Relaxed structures: Sn2Si4CGe5

Shear strain was applied to Sn2Si4CGe5 between [001] and [010]. The strain is the decrease of the right angle between them, in hundredths of a radian. Indices refer to the conventional cell of the ordered crystal (Cm). Only the atoms relaxed in the strained cells.

Sn2Si4CGe5 (P1), +1.5% shear strain between [001] and [010], relaxed in r2SCAN (VASP):
12
Lattice="0.0294 3.9242 0.0004 -6.7968 -0.0511 -0.0052 3.2956 1.9876 9.5929" pbc="T T T"
Si 0.113 3.926 0.344
Ge -3.574 1.925 2.315
C 0.204 3.931 2.274
Sn -0.931 1.961 3.002
Si -4.798 3.887 2.981
Ge -4.535 3.89 5.351
Ge -1.252 1.948 5.653
Si -2.403 3.912 6.357
Sn 1.145 1.984 6.535
Ge -2.427 3.902 8.836
Ge 1.123 1.961 9.105
Si -0.142 3.925 9.572

Sn2Si4CGe5 (P1), +1.5% shear strain between [001] and [010], relaxed in PBE (VASP) (doubtful: it relaxed to a cell whose proportions differ from the given one's by over 8%):
12
Lattice="0.0289 3.9603 -0.0009 -6.8696 -0.05 -0.0017 3.3255 2.0019 9.6875" pbc="T T T"
Si 0.118 3.963 0.358
Ge -3.617 1.942 2.336
C 0.21 3.967 2.293
Sn -0.932 1.98 3.023
Si -4.86 3.922 3.002
Ge -4.586 3.921 5.396
Ge -1.269 1.966 5.712
Si -2.437 3.949 6.422
Sn 1.155 1.997 6.609
Ge -2.464 3.937 8.928
Ge 1.133 1.975 9.208
Si -0.154 3.957 9.666

Sn2Si4CGe5 (P1), +3% shear strain between [001] and [010], relaxed in r2SCAN (VASP):
12
Lattice="0.0588 3.9242 0.0004 -6.7968 -0.1022 -0.0052 3.3103 2.0122 9.5929" pbc="T T T"
Si 0.143 3.93 0.345
Ge -3.56 1.887 2.315
C 0.233 3.937 2.275
Sn -0.917 1.961 3.001
Si -4.769 3.849 2.981
Ge -4.506 3.853 5.352
Ge -1.237 1.931 5.653
Si -2.373 3.899 6.358
Sn 1.16 2.003 6.535
Ge -2.397 3.881 8.837
Ge 1.138 1.961 9.104
Si -0.112 3.926 9.572

Sn2Si4CGe5 (P1), +3% shear strain between [001] and [010], relaxed in PBE (VASP) (doubtful: it relaxed to a cell whose proportions differ from the given one's by over 8%):
12
Lattice="0.0586 3.9603 -0.0009 -6.8696 -0.1015 -0.0017 3.3404 2.0267 9.6875" pbc="T T T"
Si 0.148 3.965 0.358
Ge -3.603 1.906 2.336
C 0.24 3.974 2.293
Sn -0.918 1.98 3.023
Si -4.83 3.886 3.002
Ge -4.556 3.883 5.396
Ge -1.254 1.95 5.712
Si -2.407 3.937 6.422
Sn 1.17 2.015 6.609
Ge -2.434 3.913 8.928
Ge 1.148 1.975 9.208
Si -0.124 3.958 9.665

Sn2Si4CGe5 (P1), +4.5% shear strain between [001] and [010], relaxed in r2SCAN (VASP):
12
Lattice="0.0882 3.9242 0.0004 -6.7968 -0.1532 -0.0052 3.325 2.0367 9.5929" pbc="T T T"
Si 0.173 3.932 0.345
Ge -3.545 1.85 2.315
C 0.263 3.944 2.275
Sn -0.904 1.96 3
Si -4.74 3.811 2.981
Ge -4.477 3.819 5.351
Ge -1.223 1.914 5.652
Si -2.344 3.884 6.359
Sn 1.174 2.026 6.535
Ge -2.366 3.858 8.837
Ge 1.154 1.961 9.104
Si -0.082 3.927 9.572

Sn2Si4CGe5 (P1), +4.5% shear strain between [001] and [010], relaxed in PBE (VASP) (doubtful: it relaxed to a cell whose proportions differ from the given one's by over 8%):
12
Lattice="0.0883 3.9603 -0.0009 -6.8696 -0.153 -0.0017 3.3553 2.0515 9.6875" pbc="T T T"
Si 0.178 3.968 0.358
Ge -3.59 1.866 2.337
C 0.271 3.982 2.292
Sn -0.906 1.982 3.02
Si -4.802 3.847 3.002
Ge -4.526 3.845 5.396
Ge -1.238 1.935 5.71
Si -2.377 3.924 6.423
Sn 1.185 2.035 6.611
Ge -2.403 3.891 8.928
Ge 1.164 1.973 9.21
Si -0.095 3.958 9.666
